Relaxed structures: Mo3B2

In Mo3B2, one Mo atom in 18 (6-fold site) was replaced by Al, Sc or Ga. All runs used one cell of 30 atoms, in which the atoms and the lattice relaxed.

Mo3B2 (P4/mbm), relaxed in r2SCAN+SOC:
{"group": "P4/mbm", "cell": {"a": 6.013, "c": 3.142}, "sites": [["B", "4g", 0.1126, 0.3874, 0], ["Mo", "2a", 0, 0, 0], ["Mo", "4h", 0.1729, 0.6729, 0.5]]}

Mo3B2 (P4/mbm), relaxed in HSE06:
{"group": "P4/mbm", "cell": {"a": 5.981, "c": 3.129}, "sites": [["B", "4g", 0.1128, 0.3872, 0], ["Mo", "2a", 0, 0, 0], ["Mo", "4h", 0.1731, 0.6731, 0.5]]}

Mo3B2 (P4/mbm), relaxed in HSE12s:
{"group": "P4/mbm", "cell": {"a": 5.967, "c": 3.124}, "sites": [["B", "4g", 0.1124, 0.3876, 0], ["Mo", "2a", 0, 0, 0], ["Mo", "4h", 0.1734, 0.6734, 0.5]]}

Al substituting for Mo (6-fold site) in Mo3B2 (P4/mbm), 1 in 18, relaxed in r2SCAN:
{"group": "Amm2", "cell": {"a": 9.467, "b": 8.444, "c": 8.501}, "sites": [["Al", "2a", 0, 0, 0.6766], ["B", "2b", 0.5, 0, 0.1126], ["B", "2b", 0.5, 0, 0.8889], ["B", "4c", 0.1679, 0, 0.111], ["B", "4c", 0.1683, 0, 0.8872], ["B", "4e", 0.5, 0.1126, 0.4985], ["B", "8f", 0.1664, 0.111, 0.5012], ["Mo", "2a", 0, 0, 0.3291], ["Mo", "4c", 0.3295, 0, 0.3249], ["Mo", "4c", 0.3373, 0, 0.6733], ["Mo", "4d", 0, 0.1718, 0.0017], ["Mo", "4e", 0.5, 0.2497, 0.2504], ["Mo", "8f", 0.1666, 0.2485, 0.7491], ["Mo", "8f", 0.3332, 0.1738, 0.9995]]}

Al substituting for Mo (6-fold site) in Mo3B2 (P4/mbm), 1 in 18, relaxed in PBEsol:
{"group": "Amm2", "cell": {"a": 9.411, "b": 8.403, "c": 8.468}, "sites": [["Al", "2a", 0, 0, 0.6763], ["B", "2b", 0.5, 0, 0.1136], ["B", "2b", 0.5, 0, 0.8883], ["B", "4c", 0.1679, 0, 0.1119], ["B", "4c", 0.1685, 0, 0.8868], ["B", "4e", 0.5, 0.1134, 0.4985], ["B", "8f", 0.1667, 0.1118, 0.5009], ["Mo", "2a", 0, 0, 0.329], ["Mo", "4c", 0.3296, 0, 0.3252], ["Mo", "4c", 0.3375, 0, 0.6729], ["Mo", "4d", 0, 0.172, 0.0016], ["Mo", "4e", 0.5, 0.2496, 0.2505], ["Mo", "8f", 0.1665, 0.2483, 0.7492], ["Mo", "8f", 0.3331, 0.1738, 0.9995]]}

Al substituting for Mo (6-fold site) in Mo3B2 (P4/mbm), 1 in 18, relaxed in HSE06:
{"group": "Amm2", "cell": {"a": 9.43, "b": 8.403, "c": 8.452}, "sites": [["Al", "2a", 0, 0, 0.6778], ["B", "2b", 0.5, 0, 0.1127], ["B", "2b", 0.5, 0, 0.8884], ["B", "4c", 0.1679, 0, 0.111], ["B", "4c", 0.1689, 0, 0.8869], ["B", "4e", 0.5, 0.1128, 0.4984], ["B", "8f", 0.1665, 0.1114, 0.5011], ["Mo", "2a", 0, 0, 0.3298], ["Mo", "4c", 0.329, 0, 0.3245], ["Mo", "4c", 0.3376, 0, 0.6734], ["Mo", "4d", 0, 0.1712, 0.002], ["Mo", "4e", 0.5, 0.2499, 0.2503], ["Mo", "8f", 0.167, 0.249, 0.7489], ["Mo", "8f", 0.3334, 0.1738, 0.9995]]}

Al substituting for Mo (6-fold site) in Mo3B2 (P4/mbm), 1 in 18, relaxed in HSE12s:
{"group": "Amm2", "cell": {"a": 9.41, "b": 8.385, "c": 8.437}, "sites": [["Al", "2a", 0, 0, 0.6779], ["B", "2b", 0.5, 0, 0.1123], ["B", "2b", 0.5, 0, 0.8884], ["B", "4c", 0.1679, 0, 0.1109], ["B", "4c", 0.1687, 0, 0.8874], ["B", "4e", 0.5, 0.1125, 0.4986], ["B", "8f", 0.1665, 0.1112, 0.5009], ["Mo", "2a", 0, 0, 0.3291], ["Mo", "4c", 0.3294, 0, 0.3244], ["Mo", "4c", 0.3371, 0, 0.6738], ["Mo", "4d", 0, 0.1716, 0.0021], ["Mo", "4e", 0.5, 0.2498, 0.2504], ["Mo", "8f", 0.1672, 0.249, 0.7489], ["Mo", "8f", 0.3335, 0.174, 0.9995]]}

Sc substituting for Mo (6-fold site) in Mo3B2 (P4/mbm), 1 in 18, relaxed in r2SCAN:
{"group": "Amm2", "cell": {"a": 9.509, "b": 8.472, "c": 8.535}, "sites": [["B", "2b", 0.5, 0, 0.113], ["B", "2b", 0.5, 0, 0.8879], ["B", "4c", 0.1677, 0, 0.1105], ["B", "4c", 0.1711, 0, 0.8912], ["B", "4e", 0.5, 0.1116, 0.4987], ["B", "8f", 0.1692, 0.1124, 0.4989], ["Mo", "2a", 0, 0, 0.3266], ["Mo", "4c", 0.3315, 0, 0.3231], ["Mo", "4c", 0.3354, 0, 0.6732], ["Mo", "4d", 0, 0.173, 0.0018], ["Mo", "4e", 0.5, 0.2497, 0.7505], ["Mo", "8f", 0.1704, 0.2485, 0.2506], ["Mo", "8f", 0.3348, 0.1742, 0.9995], ["Sc", "2a", 0, 0, 0.6785]]}

Sc substituting for Mo (6-fold site) in Mo3B2 (P4/mbm), 1 in 18, relaxed in PBEsol:
{"group": "Amm2", "cell": {"a": 9.45, "b": 8.429, "c": 8.493}, "sites": [["B", "2b", 0.5, 0, 0.1139], ["B", "2b", 0.5, 0, 0.887], ["B", "4c", 0.1676, 0, 0.1115], ["B", "4c", 0.171, 0, 0.8904], ["B", "4e", 0.5, 0.1124, 0.4987], ["B", "8f", 0.169, 0.1132, 0.4989], ["Mo", "2a", 0, 0, 0.3269], ["Mo", "4c", 0.3314, 0, 0.3235], ["Mo", "4c", 0.3353, 0, 0.6729], ["Mo", "4d", 0, 0.173, 0.0016], ["Mo", "4e", 0.5, 0.2498, 0.7506], ["Mo", "8f", 0.17, 0.2488, 0.2505], ["Mo", "8f", 0.3346, 0.1741, 0.9995], ["Sc", "2a", 0, 0, 0.6782]]}

Sc substituting for Mo (6-fold site) in Mo3B2 (P4/mbm), 1 in 18, relaxed in HSE06:
{"group": "Amm2", "cell": {"a": 9.467, "b": 8.433, "c": 8.488}, "sites": [["B", "2b", 0.5, 0, 0.1134], ["B", "2b", 0.5, 0, 0.8876], ["B", "4c", 0.1676, 0, 0.1106], ["B", "4c", 0.1713, 0, 0.8907], ["B", "4e", 0.5, 0.1119, 0.4987], ["B", "8f", 0.1693, 0.1129, 0.4991], ["Mo", "2a", 0, 0, 0.3268], ["Mo", "4c", 0.3311, 0, 0.3227], ["Mo", "4c", 0.3356, 0, 0.6735], ["Mo", "4d", 0, 0.1725, 0.002], ["Mo", "4e", 0.5, 0.2496, 0.7507], ["Mo", "8f", 0.1707, 0.2481, 0.2506], ["Mo", "8f", 0.3348, 0.1742, 0.9994], ["Sc", "2a", 0, 0, 0.6783]]}

Sc substituting for Mo (6-fold site) in Mo3B2 (P4/mbm), 1 in 18, relaxed in HSE12s:
{"group": "Amm2", "cell": {"a": 9.45, "b": 8.415, "c": 8.473}, "sites": [["B", "2b", 0.5, 0, 0.113], ["B", "2b", 0.5, 0, 0.8879], ["B", "4c", 0.1675, 0, 0.1103], ["B", "4c", 0.1713, 0, 0.891], ["B", "4e", 0.5, 0.1117, 0.4988], ["B", "8f", 0.1694, 0.1127, 0.499], ["Mo", "2a", 0, 0, 0.3262], ["Mo", "4c", 0.3314, 0, 0.3227], ["Mo", "4c", 0.3355, 0, 0.6738], ["Mo", "4d", 0, 0.1727, 0.0019], ["Mo", "4e", 0.5, 0.2496, 0.7506], ["Mo", "8f", 0.1709, 0.248, 0.2506], ["Mo", "8f", 0.3349, 0.1744, 0.9994], ["Sc", "2a", 0, 0, 0.6783]]}

Ga substituting for Mo (6-fold site) in Mo3B2 (P4/mbm), 1 in 18, relaxed in r2SCAN:
{"group": "Amm2", "cell": {"a": 9.476, "b": 8.43, "c": 8.533}, "sites": [["B", "2b", 0.5, 0, 0.1125], ["B", "2b", 0.5, 0, 0.8889], ["B", "4c", 0.1683, 0, 0.112], ["B", "4c", 0.1702, 0, 0.8909], ["B", "4e", 0.5, 0.1126, 0.4979], ["B", "8f", 0.1679, 0.1113, 0.4984], ["Ga", "2a", 0, 0, 0.6807], ["Mo", "2a", 0, 0, 0.327], ["Mo", "4c", 0.3299, 0, 0.3244], ["Mo", "4c", 0.3391, 0, 0.6724], ["Mo", "4d", 0, 0.1718, 0.0032], ["Mo", "4e", 0.5, 0.2498, 0.2505], ["Mo", "8f", 0.1663, 0.247, 0.7487], ["Mo", "8f", 0.3333, 0.174, 0]]}

Ga substituting for Mo (6-fold site) in Mo3B2 (P4/mbm), 1 in 18, relaxed in PBEsol:
{"group": "Amm2", "cell": {"a": 9.416, "b": 8.391, "c": 8.501}, "sites": [["B", "2b", 0.5, 0, 0.1136], ["B", "2b", 0.5, 0, 0.8884], ["B", "4c", 0.1683, 0, 0.1129], ["B", "4c", 0.1702, 0, 0.8903], ["B", "4e", 0.5, 0.1135, 0.4978], ["B", "8f", 0.1681, 0.1122, 0.4982], ["Ga", "2a", 0, 0, 0.6797], ["Mo", "2a", 0, 0, 0.327], ["Mo", "4c", 0.3299, 0, 0.3248], ["Mo", "4c", 0.3393, 0, 0.6718], ["Mo", "4d", 0, 0.1719, 0.003], ["Mo", "4e", 0.5, 0.2497, 0.2507], ["Mo", "8f", 0.1661, 0.2467, 0.7488], ["Mo", "8f", 0.3331, 0.1739, 0.0001]]}

Ga substituting for Mo (6-fold site) in Mo3B2 (P4/mbm), 1 in 18, relaxed in r2SCAN+SOC:
{"group": "Amm2", "cell": {"a": 9.477, "b": 8.43, "c": 8.533}, "sites": [["B", "2b", 0.5, 0, 0.1125], ["B", "2b", 0.5, 0, 0.8889], ["B", "4c", 0.1683, 0, 0.1121], ["B", "4c", 0.1702, 0, 0.8909], ["B", "4e", 0.5, 0.1126, 0.4979], ["B", "8f", 0.1679, 0.1113, 0.4984], ["Ga", "2a", 0, 0, 0.6807], ["Mo", "2a", 0, 0, 0.3271], ["Mo", "4c", 0.3298, 0, 0.3245], ["Mo", "4c", 0.3391, 0, 0.6722], ["Mo", "4d", 0, 0.1717, 0.0031], ["Mo", "4e", 0.5, 0.2498, 0.2505], ["Mo", "8f", 0.1663, 0.247, 0.7486], ["Mo", "8f", 0.3333, 0.174, 0.0001]]}

Ga substituting for Mo (6-fold site) in Mo3B2 (P4/mbm), 1 in 18, relaxed in HSE06:
{"group": "Amm2", "cell": {"a": 9.441, "b": 8.394, "c": 8.479}, "sites": [["B", "2b", 0.5, 0, 0.1125], ["B", "2b", 0.5, 0, 0.8883], ["B", "4c", 0.1682, 0, 0.112], ["B", "4c", 0.171, 0, 0.8903], ["B", "4e", 0.5, 0.1129, 0.4979], ["B", "8f", 0.168, 0.1118, 0.4986], ["Ga", "2a", 0, 0, 0.6824], ["Mo", "2a", 0, 0, 0.3278], ["Mo", "4c", 0.3294, 0, 0.3241], ["Mo", "4c", 0.3392, 0, 0.6727], ["Mo", "4d", 0, 0.1712, 0.0033], ["Mo", "4e", 0.5, 0.25, 0.2504], ["Mo", "8f", 0.1669, 0.2479, 0.7484], ["Mo", "8f", 0.3335, 0.1739, 0]]}

Ga substituting for Mo (6-fold site) in Mo3B2 (P4/mbm), 1 in 18, relaxed in HSE12s:
{"group": "Amm2", "cell": {"a": 9.423, "b": 8.377, "c": 8.461}, "sites": [["B", "2b", 0.5, 0, 0.1121], ["B", "2b", 0.5, 0, 0.8883], ["B", "4c", 0.1683, 0, 0.1118], ["B", "4c", 0.1708, 0, 0.8906], ["B", "4e", 0.5, 0.1125, 0.4981], ["B", "8f", 0.168, 0.1116, 0.4984], ["Ga", "2a", 0, 0, 0.6822], ["Mo", "2a", 0, 0, 0.3272], ["Mo", "4c", 0.3298, 0, 0.3241], ["Mo", "4c", 0.3387, 0, 0.6732], ["Mo", "4d", 0, 0.1716, 0.0034], ["Mo", "4e", 0.5, 0.2499, 0.2504], ["Mo", "8f", 0.1671, 0.248, 0.7484], ["Mo", "8f", 0.3336, 0.1741, 0]]}
